Relaxed structures: TiSiC2

Biaxial strain was applied to TiSiC2 in the (0001) plane. Positive strain is tensile. Indices refer to the conventional cell of the ordered crystal (R3m). The atoms and the rest of the lattice relaxed, so that the only stress is the imposed one.

TiSiC2 (R3m), -1.5% biaxial strain in the (0001) plane, relaxed in PBEsol (VASP):
{"group": "R3m", "cell": {"a": 3.122, "c": 16.122}, "sites": [["C", "3a", 0, 0, 0.5053], ["C", "3a", 0, 0, 0.9929], ["Si", "3a", 0, 0, 0.875], ["Ti", "3a", 0, 0, 0.3768]]}
